Relaxed structures: Ni3Sn

In Ni3Sn, every Ni atom was replaced by Si, Cu, Ge or Ag. Each began in the structure of Ni3Sn, and the atoms and the lattice relaxed within its symmetry.

Ni3Sn (Fm-3m), unstable to distortion according to a learned potential, relaxed in SCAN (VASP):
{"group": "Fm-3m", "cell": {"a": 5.845}, "sites": [["Ni", "4b", 0, 0, 0.5], ["Ni", "8c", 0.25, 0.25, 0.25], ["Sn", "4a", 0, 0, 0]]}

Si3Sn (Fm-3m), unstable to distortion according to a learned potential, relaxed in PBEsol (GPAW):
{"group": "Fm-3m", "cell": {"a": 6.551}, "sites": [["Si", "4b", 0, 0, 0.5], ["Si", "8c", 0.25, 0.25, 0.25], ["Sn", "4a", 0, 0, 0]]}

Si3Sn (Fm-3m), unstable to distortion according to a learned potential, relaxed in PBE (VASP):
{"group": "Fm-3m", "cell": {"a": 6.641}, "sites": [["Si", "4b", 0, 0, 0.5], ["Si", "8c", 0.25, 0.25, 0.25], ["Sn", "4a", 0, 0, 0]]}

Cu3Sn (Fm-3m), unstable to distortion according to a learned potential, relaxed in PBE (VASP):
{"group": "Fm-3m", "cell": {"a": 6.169}, "sites": [["Cu", "4b", 0, 0, 0.5], ["Cu", "8c", 0.25, 0.25, 0.25], ["Sn", "4a", 0, 0, 0]]}

Ge3Sn (Fm-3m), unstable to distortion according to a learned potential, relaxed in PBE (VASP):
{"group": "Fm-3m", "cell": {"a": 7.01}, "sites": [["Ge", "4b", 0, 0, 0.5], ["Ge", "8c", 0.25, 0.25, 0.25], ["Sn", "4a", 0, 0, 0]]}

Ag3Sn (Fm-3m), unstable to distortion according to a learned potential, relaxed in PBE (VASP):
{"group": "Fm-3m", "cell": {"a": 6.794}, "sites": [["Ag", "4b", 0, 0, 0.5], ["Ag", "8c", 0.25, 0.25, 0.25], ["Sn", "4a", 0, 0, 0]]}

Ag3Sn (Fm-3m), unstable to distortion according to a learned potential, relaxed in SCAN (VASP):
{"group": "Fm-3m", "cell": {"a": 6.693}, "sites": [["Ag", "4b", 0, 0, 0.5], ["Ag", "8c", 0.25, 0.25, 0.25], ["Sn", "4a", 0, 0, 0]]}

Cu3Sn (Fm-3m), held on the lattice of Ni3Sn, relaxed in PBEsol (GPAW):
{"group": "Fm-3m", "cell": {"a": 5.845}, "sites": [["Cu", "4b", 0, 0, 0.5], ["Cu", "8c", 0.25, 0.25, 0.25], ["Sn", "4a", 0, 0, 0]]}

Cu3Sn (Fm-3m), held on the lattice of Ni3Sn, relaxed in PBE (VASP):
{"group": "Fm-3m", "cell": {"a": 5.936}, "sites": [["Cu", "4b", 0, 0, 0.5], ["Cu", "8c", 0.25, 0.25, 0.25], ["Sn", "4a", 0, 0, 0]]}
